Relaxed structures: EuPtGe3

Shear strain was applied to EuPtGe3 between [100] and [001]. The strain is the decrease of the right angle between them, in hundredths of a radian. Only the atoms relaxed in the strained cells.

EuPtGe3 (I4mm), +0.75% shear strain between [100] and [001], spin-polarized, relaxed in PBEsol (VASP):
{"group": "Cm", "cell": {"a": 10.866, "b": 4.439, "c": 4.439, "beta": 113.68}, "sites": [["Eu", "2a", 0.4975, 0.5, 0.9976], ["Ge", "2a", 0.2579, 0.5, 0.2577], ["Ge", "2a", 0.2579, 0, 0.7577], ["Ge", "2a", 0.4046, 0, 0.4036], ["Pt", "2a", 0.1478, 0.5, 0.6492]]}

EuPtGe3 (I4mm), +1.5% shear strain between [100] and [001], spin-polarized, relaxed in PBEsol (VASP):
{"group": "Cm", "cell": {"a": 10.835, "b": 4.439, "c": 4.439, "beta": 113.32}, "sites": [["Eu", "2a", 0.4975, 0.5, 0.9974], ["Ge", "2a", 0.2579, 0.5, 0.2576], ["Ge", "2a", 0.2579, 0, 0.7575], ["Ge", "2a", 0.4046, 0, 0.4025], ["Pt", "2a", 0.1478, 0.5, 0.6507]]}

EuPtGe3 (I4mm), +2.25% shear strain between [100] and [001], spin-polarized, relaxed in PBEsol (VASP):
{"group": "Cm", "cell": {"a": 10.805, "b": 4.439, "c": 4.439, "beta": 112.96}, "sites": [["Eu", "2a", 0.4976, 0.5, 0.9974], ["Ge", "2a", 0.2579, 0.5, 0.2573], ["Ge", "2a", 0.2579, 0, 0.7573], ["Ge", "2a", 0.4046, 0, 0.4015], ["Pt", "2a", 0.1478, 0.5, 0.6522]]}
